Relaxed structures: Sc3GaAl2N6

Biaxial strain was applied to Sc3GaAl2N6 in the (100) plane. Positive strain is tensile. Indices refer to the conventional cell of the ordered crystal (Amm2). The atoms and the rest of the lattice relaxed, so that the only stress is the imposed one.

Sc3GaAl2N6 (Amm2), unstable to distortion according to a learned potential, relaxed in PBEsol (Quantum ESPRESSO):
{"group": "Amm2", "cell": {"a": 4.403, "b": 3.456, "c": 18.469}, "sites": [["Al", "2a", 0, 0, 0.1141], ["Al", "2b", 0.5, 0, 0.222], ["Ga", "2b", 0.5, 0, 0.8847], ["N", "2a", 0, 0, 0.2152], ["N", "2a", 0, 0, 0.5622], ["N", "2a", 0, 0, 0.8858], ["N", "2b", 0.5, 0, 0.1202], ["N", "2b", 0.5, 0, 0.4424], ["N", "2b", 0.5, 0, 0.7744], ["Sc", "2a", 0, 0, 0.4445], ["Sc", "2a", 0, 0, 0.7741], ["Sc", "2b", 0.5, 0, 0.5604]]}

Sc3GaAl2N6 (Amm2), -2.4% biaxial strain in the (100) plane, relaxed in r2SCAN (VASP):
{"group": "Amm2", "cell": {"a": 4.518, "b": 3.381, "c": 18.102}, "sites": [["Al", "2a", 0, 0, 0.1138], ["Al", "2b", 0.5, 0, 0.2226], ["Ga", "2b", 0.5, 0, 0.8841], ["N", "2a", 0, 0, 0.2143], ["N", "2a", 0, 0, 0.5633], ["N", "2a", 0, 0, 0.8859], ["N", "2b", 0.5, 0, 0.121], ["N", "2b", 0.5, 0, 0.4412], ["N", "2b", 0.5, 0, 0.7744], ["Sc", "2a", 0, 0, 0.4453], ["Sc", "2a", 0, 0, 0.774], ["Sc", "2b", 0.5, 0, 0.56]]}

Sc3GaAl2N6 (Amm2), -2.4% biaxial strain in the (100) plane, relaxed in PBEsol (Quantum ESPRESSO):
{"group": "Amm2", "cell": {"a": 4.484, "b": 3.373, "c": 18.026}, "sites": [["Al", "2a", 0, 0, 0.1133], ["Al", "2b", 0.5, 0, 0.2229], ["Ga", "2b", 0.5, 0, 0.8847], ["N", "2a", 0, 0, 0.2148], ["N", "2a", 0, 0, 0.5622], ["N", "2a", 0, 0, 0.886], ["N", "2b", 0.5, 0, 0.1204], ["N", "2b", 0.5, 0, 0.4418], ["N", "2b", 0.5, 0, 0.775], ["Sc", "2a", 0, 0, 0.445], ["Sc", "2a", 0, 0, 0.7742], ["Sc", "2b", 0.5, 0, 0.5597]]}

Sc3GaAl2N6 (Amm2), -1.2% biaxial strain in the (100) plane, relaxed in r2SCAN (VASP):
{"group": "Amm2", "cell": {"a": 4.475, "b": 3.423, "c": 18.324}, "sites": [["Al", "2a", 0, 0, 0.1142], ["Al", "2b", 0.5, 0, 0.2221], ["Ga", "2b", 0.5, 0, 0.8841], ["N", "2a", 0, 0, 0.2146], ["N", "2a", 0, 0, 0.5633], ["N", "2a", 0, 0, 0.8858], ["N", "2b", 0.5, 0, 0.1209], ["N", "2b", 0.5, 0, 0.4414], ["N", "2b", 0.5, 0, 0.7741], ["Sc", "2a", 0, 0, 0.445], ["Sc", "2a", 0, 0, 0.774], ["Sc", "2b", 0.5, 0, 0.5604]]}

Sc3GaAl2N6 (Amm2), -1.2% biaxial strain in the (100) plane, relaxed in PBEsol (Quantum ESPRESSO):
{"group": "Amm2", "cell": {"a": 4.442, "b": 3.414, "c": 18.248}, "sites": [["Al", "2a", 0, 0, 0.1137], ["Al", "2b", 0.5, 0, 0.2224], ["Ga", "2b", 0.5, 0, 0.8847], ["N", "2a", 0, 0, 0.215], ["N", "2a", 0, 0, 0.5622], ["N", "2a", 0, 0, 0.8859], ["N", "2b", 0.5, 0, 0.1203], ["N", "2b", 0.5, 0, 0.4421], ["N", "2b", 0.5, 0, 0.7747], ["Sc", "2a", 0, 0, 0.4448], ["Sc", "2a", 0, 0, 0.7742], ["Sc", "2b", 0.5, 0, 0.5601]]}

Sc3GaAl2N6 (Amm2), +1.2% biaxial strain in the (100) plane, relaxed in r2SCAN (VASP):
{"group": "Amm2", "cell": {"a": 4.394, "b": 3.506, "c": 18.769}, "sites": [["Al", "2a", 0, 0, 0.1151], ["Al", "2b", 0.5, 0, 0.2212], ["Ga", "2b", 0.5, 0, 0.8843], ["N", "2a", 0, 0, 0.215], ["N", "2a", 0, 0, 0.5634], ["N", "2a", 0, 0, 0.8855], ["N", "2b", 0.5, 0, 0.1207], ["N", "2b", 0.5, 0, 0.4419], ["N", "2b", 0.5, 0, 0.7735], ["Sc", "2a", 0, 0, 0.4444], ["Sc", "2a", 0, 0, 0.7738], ["Sc", "2b", 0.5, 0, 0.5611]]}

Sc3GaAl2N6 (Amm2), +1.2% biaxial strain in the (100) plane, relaxed in PBEsol (Quantum ESPRESSO):
{"group": "Amm2", "cell": {"a": 4.365, "b": 3.497, "c": 18.691}, "sites": [["Al", "2a", 0, 0, 0.1145], ["Al", "2b", 0.5, 0, 0.2216], ["Ga", "2b", 0.5, 0, 0.8847], ["N", "2a", 0, 0, 0.2154], ["N", "2a", 0, 0, 0.5622], ["N", "2a", 0, 0, 0.8856], ["N", "2b", 0.5, 0, 0.1201], ["N", "2b", 0.5, 0, 0.4427], ["N", "2b", 0.5, 0, 0.774], ["Sc", "2a", 0, 0, 0.4443], ["Sc", "2a", 0, 0, 0.7741], ["Sc", "2b", 0.5, 0, 0.5608]]}

Sc3GaAl2N6 (Amm2), +2.4% biaxial strain in the (100) plane, relaxed in r2SCAN (VASP):
{"group": "Amm2", "cell": {"a": 4.357, "b": 3.547, "c": 18.992}, "sites": [["Al", "2a", 0, 0, 0.8844], ["Al", "2b", 0.5, 0, 0.7792], ["Ga", "2b", 0.5, 0, 0.1156], ["N", "2a", 0, 0, 0.1146], ["N", "2a", 0, 0, 0.4365], ["N", "2a", 0, 0, 0.7849], ["N", "2b", 0.5, 0, 0.2269], ["N", "2b", 0.5, 0, 0.5578], ["N", "2b", 0.5, 0, 0.8793], ["Sc", "2a", 0, 0, 0.2263], ["Sc", "2a", 0, 0, 0.5559], ["Sc", "2b", 0.5, 0, 0.4385]]}

Sc3GaAl2N6 (Amm2), +2.4% biaxial strain in the (100) plane, relaxed in PBEsol (Quantum ESPRESSO):
{"group": "Amm2", "cell": {"a": 4.33, "b": 3.539, "c": 18.912}, "sites": [["Al", "2a", 0, 0, 0.1149], ["Al", "2b", 0.5, 0, 0.2211], ["Ga", "2b", 0.5, 0, 0.8848], ["N", "2a", 0, 0, 0.2156], ["N", "2a", 0, 0, 0.5623], ["N", "2a", 0, 0, 0.8855], ["N", "2b", 0.5, 0, 0.12], ["N", "2b", 0.5, 0, 0.443], ["N", "2b", 0.5, 0, 0.7736], ["Sc", "2a", 0, 0, 0.4441], ["Sc", "2a", 0, 0, 0.7739], ["Sc", "2b", 0.5, 0, 0.5611]]}

Sc3GaAl2N6 (Amm2), +2.4% biaxial strain in the (100) plane, other dimensions held, relaxed in r2SCAN (VASP):
{"group": "Amm2", "cell": {"a": 4.434, "b": 3.547, "c": 18.992}, "sites": [["Al", "2a", 0, 0, 0.8845], ["Al", "2b", 0.5, 0, 0.779], ["Ga", "2b", 0.5, 0, 0.1156], ["N", "2a", 0, 0, 0.1146], ["N", "2a", 0, 0, 0.4363], ["N", "2a", 0, 0, 0.785], ["N", "2b", 0.5, 0, 0.2268], ["N", "2b", 0.5, 0, 0.5581], ["N", "2b", 0.5, 0, 0.8792], ["Sc", "2a", 0, 0, 0.2264], ["Sc", "2a", 0, 0, 0.556], ["Sc", "2b", 0.5, 0, 0.4384]]}

Sc3GaAl2N6 (Amm2), +2.4% biaxial strain in the (100) plane, other dimensions held, relaxed in PBEsol (Quantum ESPRESSO):
{"group": "Amm2", "cell": {"a": 4.403, "b": 3.539, "c": 18.912}, "sites": [["Al", "2a", 0, 0, 0.1149], ["Al", "2b", 0.5, 0, 0.2213], ["Ga", "2b", 0.5, 0, 0.8847], ["N", "2a", 0, 0, 0.2155], ["N", "2a", 0, 0, 0.5624], ["N", "2a", 0, 0, 0.8855], ["N", "2b", 0.5, 0, 0.1202], ["N", "2b", 0.5, 0, 0.4427], ["N", "2b", 0.5, 0, 0.7738], ["Sc", "2a", 0, 0, 0.444], ["Sc", "2a", 0, 0, 0.7739], ["Sc", "2b", 0.5, 0, 0.5612]]}
